Computed properties of Cs8BaPbBr12 (R-3)

This crystal was built from Cs4PbBr6 (R-3c) by replacing 50% of the Pb by Ba in an ordered pattern.

How was it computed?
PBE: plane-wave DFT (VASP), gave the structure
HSE06@PBE: hybrid DFT (GPAW), at the PBE geometry
PET-OMat-S: machine-learned potential, relaxed for itself

Computing times, on virtual CPUs of a shared server
Method | k-points | One run
PBE (VASP) | 2×2×2 | not given
r2SCAN (VASP) | 2×2×2 | not given
HSE06@PBE (GPAW) | 1×1×1 | 67 s on 8 CPUs
PET-OMat-S | n/a | under 1 s on 1 CPU
One run is the wall time to compute the 22-atom cell from scratch, at fixed geometry with those k-points, plus any analysis of its bands, orbitals and charges, which differs between methods.

The HSE06@PBE k-mesh misses a band edge, which was reached by a step of 0.13 eV along the PBE bands. Spin-orbit coupling is left out of the properties listed below, though the crystal holds Pb. The formation energy's elemental references include the Br2 molecule.

What does the calculation predict?
Property | Method and value
Band gap (eV) | PBE gives 3.96, HSE06@PBE gives 4.86
Formation energy (eV/atom) | PBE gives −1.838, PET-OMat-S gives −1.878
Volume per atom (Å³) | PBE gives 46.70, PET-OMat-S gives 46.92
Mean static permittivity | PBE gives 8.6
Bulk modulus (GPa) | PET-OMat-S gives 9

In PBE the gap is nearly direct; the valence edge is mainly Br p; the conduction edge is mainly Br s and Cs s.

What is known of its stability?
At 0 K, PBE finds no imaginary vibration at the zone centre.

Where are the atoms?
data_Cs8BaPbBr12
_symmetry_space_group_name_H-M 'R-3'
_symmetry_Int_Tables_number 148
_cell_length_a 14.194
_cell_length_b 14.194
_cell_length_c 17.668
_cell_angle_alpha 90
_cell_angle_beta 90
_cell_angle_gamma 120
loop_
_atom_site_label
_atom_site_fract_x
_atom_site_fract_y
_atom_site_fract_z
Br1 0.0288 0.1891 0.3992
Br2 0.1958 0.0291 0.1056
Cs1 0 0 0.2517
Cs2 0.0032 0.3756 0.2499
Ba1 0 0 0
Pb1 0 0 0.5